Ba4SrMn5O15 (P4/mmm)

The starting structure is that of Ba4SrSn5O15 (P4/mmm), with Sn replaced by Mn.

VASP relaxed the atoms and the lattice in PBE+U, with PBE PAW potentials (O, Mn_pv, Sr_sv, Ba_sv_GW), a 520 eV cutoff, Gaussian smearing of 0.05 eV, U = 3.9 eV on Mn d and 6×6×1 k-points along the computed cell's own vectors. r2SCAN was run once at that geometry, with no U, from the same starting spins. The spins are collinear and spin–orbit coupling is left out, so no moment has an orbital part. An atom's moment is the part within a sphere round it, so the atoms' moments needn't add up to the cell's. In a test, such moments on V to Ni lay typically 0.2 to 0.4 μB from measured ordered moments. In a test, a search of spin orders like the one below ended with antiparallel spins for three in four known antiferromagnets, and with parallel ones for seven in eight ferromagnets.

Computing times, on virtual CPUs of a shared Intel Xeon server
Method | k-points | Work | Runs | Total CPU time
PBE+U (VASP) | 6×6×1 | 1 cell of 25 atoms, relaxed | 6 | 6.6 h
r2SCAN (VASP) | 6×6×1 | 1 cell of 25 atoms, fixed geometry | 1 | 2 h
A total includes any relaxation, mostly from another method's geometry, and further runs for band edges, spin states, other properties or references, whose cells and meshes can differ.

In a metal, r2SCAN tends to overstate moments. The PBE+U formation energy is against the pure elements, each relaxed by the same method but with no U on Mn. It includes the fitted corrections of Wang et al. (2021) that the Materials Project uses: −0.687 eV for each O and −1.668 eV for each Mn. In a test on known compounds, such values lay typically 0.05 eV per atom from measured enthalpies, and over 0.18 in one case of ten. It doesn't show whether the crystal is stable against other compounds.

The crystal is tetragonal, P4/mmm (No. 123), with a = 3.932 Å, c = 20.444 Å. These and the sites are of the conventional cell, and the computed one has 25 atoms.

Element | Site | Position | Spin moment in PBE+U (μB) | Spin moment in r2SCAN (μB)
O | 1a | 0, 0, 0 | 0.19 | 0.29
O | 2g | 0, 0, 0.1886 | 0.01 | 0.10
O | 2g | 0, 0, 0.3938 | −0.12 | −0.02
O | 4i | 0, 1/2, 0.0908 | 0.03 | 0.13
O | 4i | 0, 1/2, 0.2940 | −0.10 | 0.05
O | 2e | 0, 1/2, 1/2 | −0.10 | 0.07
Mn | 2g | 0, 0, 0.0969 | 3.12 | 2.82
Mn | 2g | 0, 0, 0.3013 | 3.42 | 3.08
Mn | 1b | 0, 0, 1/2 | 3.70 | 3.43
Sr | 1c | 1/2, 1/2, 0 | 0.00 | 0.00
Ba | 2h | 1/2, 1/2, 0.1960 | 0.00 | 0.00
Ba | 2h | 1/2, 1/2, 0.3986 | 0.00 | 0.00

Property | Method and value
Net spin moment of the 25-atom cell | PBE+U gives 16.77 μB, r2SCAN gives 17.16 μB
Formation energy | PBE+U gives −2.399 eV/atom
Volume | PBE+U gives 12.64 Å³ per atom

In PBE+U the state given has parallel spins, and no gap or one of under 0.1 eV. Its spins started with sizes of 5 μB on Mn. The crystal was first relaxed from a start with parallel spins, and two other patterns of signs were then tried at that geometry. The first state is the one given. The nearest other had antiparallel spins that don't cancel, with a net moment of 3.30 μB for this cell, and lay 13 meV per atom of Mn above it. An order that wasn't tried may lie lower. The relaxation kept the symmetry of the atoms and their starting spins. Any distortions of under 0.02 Å were then averaged out.